Cubic Sc4Bi3Sb from first principles

This crystal was built from ScSb (Fm-3m) by replacing 75% of the Sb by Bi in an ordered pattern.

We optimised the atoms and lattice with plane-wave PBEsol in VASP, keeping the symmetry. For comparison we relaxed it with the machine-learned potential PET-OMAD-S.

Computing times, on virtual CPUs of a shared Intel Xeon server
Method | k-points | One run
PBEsol (VASP) | 7×7×7 | 2.5 min on 1 CPU
LAK (VASP) | 7×7×7 | 5.1 min on 1 CPU
PET-OMAD-S | n/a | under 1 s on 1 CPU
One run is the wall time to compute the 8-atom cell from scratch, at fixed geometry with those k-points, plus any analysis of its bands, orbitals and charges, which differs between methods.

The thermal expansion is from quasi-harmonic theory to first order, for the perfect crystal. Against 85 measured crystals, PBEsol's mean coefficient was typically 8% off in insulators and 12% in metals, mostly too low, and one time in ten a quarter off or more. The phonons were computed in supercells, with k-meshes of their own. The learned potential's expansion is only a rough guide: typically 10% off PBEsol's, and at times a third or more. The heat capacity is that of harmonic phonons and any free electrons at the static lattice, with the work of expansion. Against 97 measured crystals, PBEsol's heat capacity was typically 1.5% off, and one time in ten 5% or more. A review of the runs doubts the mean linear thermal expansion coefficient at 300 K from PBEsol (VASP), as the k-mesh, or the interpolation on it, may be too coarse.

data_Sc4Bi3Sb
_symmetry_space_group_name_H-M 'Pm-3m'
_symmetry_Int_Tables_number 221
_cell_length_a 5.91
_cell_length_b 5.91
_cell_length_c 5.91
_cell_angle_alpha 90
_cell_angle_beta 90
_cell_angle_gamma 90
loop_
_atom_site_label
_atom_site_fract_x
_atom_site_fract_y
_atom_site_fract_z
Sc1 0 0 0.5
Sc2 0.5 0.5 0.5
Bi1 0 0.5 0.5
Sb1 0 0 0

At 0 K, PBEsol finds no imaginary vibration at the zone centre. Its PBEsol energy of mixing from ScSb and ScBi in the Fm-3m structure is +4 meV/atom.

Property | PBEsol | PET-OMAD-S
Formation energy (eV/atom) | −0.789 | n/a
Volume per atom (Å³) | 25.80 | 25.67
Mean linear thermal expansion coefficient at 300 K (10⁻⁶/K) | 12.0 | 14.5
Heat capacity at constant pressure at 300 K (J/(K·mol of atoms)) | 24.3 | 24.5

It has no band gap in PBEsol.